Relaxed structures: Sn5O6

In Sn5O6, one O atom in 24 (site 2 of 3) was replaced by N, F or Se. All runs used one cell of 44 atoms, in which the atoms and the lattice relaxed.

N substituting for O (site 2 of 3) in Sn5O6 (P21/c), 1 in 24, relaxed in r2SCAN+rVV10:
44
Lattice="0.2176 4.8091 -5.8416 0.2271 -4.8048 -5.8377 -13.2494 0.0132 0.1293" pbc="T T T"
Sn -4.882 -0.045 -10.58
O -12.094 0.95 -9.875
Sn -10.25 0.04 -9.543
O -5.774 -1.476 -9.406
O -1.461 1.547 -8.97
O -11.053 -1.485 -8.397
O -6.913 1.513 -8.004
Sn -2.294 0.019 -7.865
Sn -5.028 -2.361 -7.661
Sn -5.014 2.424 -7.698
O -0.489 -0.975 -7.524
O -12.179 -3.349 -6.938
O -12.174 1.438 -6.921
Sn -7.785 0.094 -6.797
Sn -10.346 -2.378 -6.637
Sn -10.335 2.437 -6.641
O -5.908 -0.9 -6.503
O -5.843 3.872 -6.495
O -1.629 0.878 -6.063
O -1.623 -3.912 -6.05
Sn -13 0.019 -5.711
Sn -13.019 4.805 -5.718
O -11.147 -0.871 -5.505
O -11.17 3.913 -5.447
O -6.954 -3.873 -5.068
O -6.99 0.975 -5.075
Sn -2.415 -2.396 -4.892
Sn -2.446 2.387 -4.924
Sn -5.13 0 -4.776
O -0.599 -1.42 -4.614
O -0.625 3.362 -4.602
O -12.282 0.984 -4.022
Sn -7.84 -2.407 -3.925
Sn -7.9 2.354 -3.849
Sn -10.441 -0.018 -3.688
O -5.969 -1.453 -3.585
O -1.742 1.507 -3.143
Sn -13.045 -2.342 -2.796
Sn -13.126 2.411 -2.797
N -11.17 -1.533 -2.566
O -7.096 1.442 -2.14
Sn -2.563 0.008 -1.983
O -0.747 -0.969 -1.666
Sn -7.94 0 -0.943

N substituting for O (site 2 of 3) in Sn5O6 (P21/c), 1 in 24, relaxed in rVV10:
44
Lattice="0.2099 4.9511 -5.9625 0.2161 -4.9483 -5.9599 -13.6082 0.0086 0.0972" pbc="T T T"
Sn -5.068 -0.043 -10.803
O -12.469 0.964 -10.106
Sn -10.597 0.027 -9.744
O -5.938 -1.56 -9.647
O -1.531 1.636 -9.15
O -11.374 -1.587 -8.616
O -7.14 1.604 -8.155
Sn -2.338 0.023 -8.059
Sn -5.184 2.499 -7.855
Sn -5.204 -2.443 -7.835
O -0.508 -0.998 -7.685
O -12.556 -3.452 -7.11
O -12.542 1.483 -7.094
Sn -7.971 0.081 -6.972
Sn -10.696 -2.461 -6.774
Sn -10.679 2.508 -6.789
O -6.037 -0.891 -6.685
O -5.983 4.042 -6.675
O -1.693 -4.074 -6.165
O -1.694 0.865 -6.183
Sn -13.371 0.016 -5.866
Sn -13.391 4.943 -5.865
O -11.468 -0.861 -5.662
O -11.486 4.07 -5.609
O -7.187 -4.027 -5.162
O -7.195 0.953 -5.177
Sn -2.484 2.458 -5.053
Sn -2.456 -2.466 -5.028
Sn -5.281 -0.013 -4.882
O -0.613 -1.468 -4.718
O -0.636 3.454 -4.699
O -12.653 0.992 -4.129
Sn -8.038 -2.475 -4.027
Sn -8.093 2.416 -3.973
Sn -10.779 -0.025 -3.774
O -6.106 -1.541 -3.703
O -1.802 1.593 -3.197
Sn -13.414 -2.42 -2.891
Sn -13.492 2.475 -2.887
N -11.48 -1.63 -2.669
O -7.331 1.536 -2.175
Sn -2.594 0.006 -2.053
O -0.75 -0.99 -1.703
Sn -8.14 -0.001 -0.994

F substituting for O (site 2 of 3) in Sn5O6 (P21/c), 1 in 24, spin-polarized, relaxed in r2SCAN+rVV10:
44
Lattice="0.1602 4.8392 -5.7652 0.1314 -4.8284 -5.7575 -13.5766 -0.0406 -0.0662" pbc="T T T"
Sn -5.192 0.025 -10.467
O -12.531 0.922 -9.952
Sn -10.669 -0.037 -9.648
O -5.965 -1.517 -9.334
O -1.699 1.51 -8.88
Sn 0.161 2.356 -8.666
O -11.485 -1.606 -8.556
O -7.139 1.504 -7.884
Sn -2.49 -0.021 -7.73
Sn -5.248 -2.448 -7.591
Sn -5.242 2.409 -7.599
O -0.608 -0.946 -7.461
O -12.636 -3.415 -7.061
O -12.575 1.418 -7.093
Sn -10.768 -2.485 -6.762
Sn -7.935 -0.023 -6.754
Sn -10.665 2.224 -6.595
O -6.035 -0.917 -6.456
O -6.025 3.934 -6.457
O -1.724 -3.974 -5.996
O -1.714 0.895 -5.994
Sn 0.136 -0.013 -5.786
O -11.573 -0.913 -5.676
O -11.528 3.898 -5.684
O -7.256 -3.935 -4.987
O -7.215 0.903 -5.008
Sn -2.551 -2.428 -4.902
Sn -2.521 2.439 -4.873
Sn -5.322 -0.005 -4.704
O -0.697 -1.477 -4.57
O -0.663 3.388 -4.576
O -12.714 0.936 -4.204
Sn -10.746 0.231 -4.085
Sn -7.999 2.429 -3.862
Sn -8.066 -2.408 -3.846
O -6.14 -1.514 -3.568
O -1.795 1.544 -3.104
F -11.786 -1.49 -2.928
Sn 0.073 2.421 -2.906
O -7.285 1.499 -2.121
Sn -2.591 -0.021 -2.009
O -0.734 -0.989 -1.706
Sn -8.11 -0.023 -0.985
Sn -13.557 -0.067 -0.106

F substituting for O (site 2 of 3) in Sn5O6 (P21/c), 1 in 24, spin-polarized, relaxed in rVV10:
44
Lattice="0.1227 4.944 -5.8976 0.0963 -4.938 -5.894 -13.8637 -0.0372 -0.1605" pbc="T T T"
Sn -5.38 0.011 -10.704
O -12.864 0.958 -10.316
Sn -10.973 -0.036 -9.983
O -6.124 -1.605 -9.58
O -1.807 1.566 -9.1
O -11.774 -1.667 -8.886
Sn 0.099 2.401 -8.895
O -7.406 1.6 -8.03
Sn -2.573 -0.032 -7.943
Sn -5.434 -2.505 -7.753
Sn -5.436 2.456 -7.772
O -0.661 -0.98 -7.653
O -12.953 -3.502 -7.361
O -12.89 1.445 -7.396
Sn -11.054 -2.549 -7.037
Sn -8.158 -0.016 -6.909
Sn -10.96 2.326 -6.917
O -6.189 -0.887 -6.64
O -6.172 4.06 -6.632
O -1.813 -4.098 -6.153
O -1.796 0.881 -6.147
Sn 0.105 -0.018 -5.952
O -11.845 -0.913 -5.941
O -11.814 4.005 -5.934
O -7.465 -4.071 -5.063
Sn -2.618 -2.486 -5.053
O -7.43 0.891 -5.091
Sn -2.587 2.488 -5.021
Sn -5.485 0.001 -4.815
O -0.734 -1.502 -4.691
O -0.703 3.469 -4.698
O -12.997 0.973 -4.445
Sn -11.008 0.218 -4.292
Sn -8.254 -2.452 -3.958
Sn -8.193 2.485 -3.941
O -6.272 -1.586 -3.684
O -1.855 1.604 -3.193
F -12.003 -1.547 -3.095
Sn 0.062 2.473 -3.004
Sn -2.637 -0.024 -2.096
O -7.487 1.563 -2.13
O -0.749 -1.018 -1.767
Sn -8.281 -0.03 -0.994
Sn -13.847 -0.061 -0.227

Se substituting for O (site 2 of 3) in Sn5O6 (P21/c), 1 in 24, relaxed in r2SCAN+rVV10:
44
Lattice="0.2051 4.9748 -5.7991 0.1596 -4.9236 -5.7594 -13.8049 -0.0673 0.0111" pbc="T T T"
Sn -5.155 -0.006 -10.53
O -12.867 0.779 -9.777
Sn -10.934 -0.103 -9.52
O -5.983 -1.529 -9.399
O -1.681 1.637 -8.843
Sn 0.203 2.438 -8.654
Sn 0.174 -2.446 -8.611
O -11.72 -1.737 -8.465
O -7.154 1.639 -7.978
Sn -2.462 0.036 -7.758
Sn -5.237 2.506 -7.664
Sn -5.278 -2.426 -7.632
O -0.607 -0.929 -7.447
O -12.934 -3.45 -6.867
O -12.934 1.493 -6.889
Sn -7.959 0.101 -6.843
Sn -11.064 -2.496 -6.589
O -6.02 4.052 -6.551
O -6.095 -0.875 -6.53
Sn -11.052 2.277 -6.329
O -1.791 -4.099 -5.944
O -1.769 0.86 -5.936
Sn 0.12 4.937 -5.774
O -11.761 -0.753 -5.672
Sn 0.101 -0.005 -5.735
O -11.817 4.024 -5.592
O -7.229 0.96 -5.066
O -7.232 -4.044 -5.042
Sn -2.551 -2.485 -4.874
Sn -2.541 2.464 -4.864
Sn -5.343 0.019 -4.775
O -0.672 -1.549 -4.573
O -0.69 3.41 -4.581
Sn -7.981 -2.427 -3.997
Sn -10.951 0.422 -3.992
O -12.985 0.916 -4.043
Sn -8.041 2.479 -3.916
O -6.079 -1.55 -3.646
O -1.841 1.596 -3.06
Se -11.266 -1.969 -2.981
O -7.315 1.563 -2.159
Sn -2.615 -0.017 -2.008
O -0.738 -0.958 -1.709
Sn -8.122 0.003 -1.05

Se substituting for O (site 2 of 3) in Sn5O6 (P21/c), 1 in 24, relaxed in rVV10:
44
Lattice="0.2246 5.0941 -5.9193 0.1516 -5.0486 -5.8855 -14.0231 -0.1063 0.018" pbc="T T T"
Sn -5.259 -0.011 -10.745
O -13.057 0.74 -9.976
Sn -11.101 -0.185 -9.688
O -6.049 -1.629 -9.639
O -1.706 1.707 -9.026
Sn 0.172 -2.523 -8.786
Sn 0.231 2.486 -8.84
O -11.882 -1.882 -8.635
O -7.299 1.726 -8.118
Sn -2.482 0.038 -7.951
Sn -5.379 -2.495 -7.787
Sn -5.325 2.573 -7.808
O -0.607 -0.96 -7.606
O -13.148 -3.586 -6.998
Sn -8.082 0.101 -7.011
O -13.125 1.482 -7.026
Sn -11.25 -2.61 -6.682
O -6.153 -0.854 -6.707
O -6.087 4.205 -6.722
Sn -11.21 2.279 -6.434
O -1.843 -4.254 -6.067
O -1.81 0.842 -6.057
Sn 0.109 -0.014 -5.857
Sn 0.149 5.041 -5.89
O -11.929 -0.8 -5.772
O -11.953 4.099 -5.712
O -7.426 -4.197 -5.113
O -7.386 0.922 -5.146
Sn -2.575 -2.558 -5.013
Sn -2.556 2.522 -4.991
Sn -5.434 0.009 -4.868
O -0.674 -1.598 -4.676
O -0.675 3.481 -4.674
Sn -8.113 -2.482 -4.095
O -13.209 0.874 -4.105
Sn -11.144 0.379 -4.009
Sn -8.16 2.535 -4.022
O -6.137 -1.647 -3.762
O -1.892 1.67 -3.111
Se -11.394 -2.114 -3.048
O -7.478 1.654 -2.176
Sn -2.634 -0.027 -2.077
O -0.727 -0.986 -1.75
Sn -8.271 0.018 -1.086
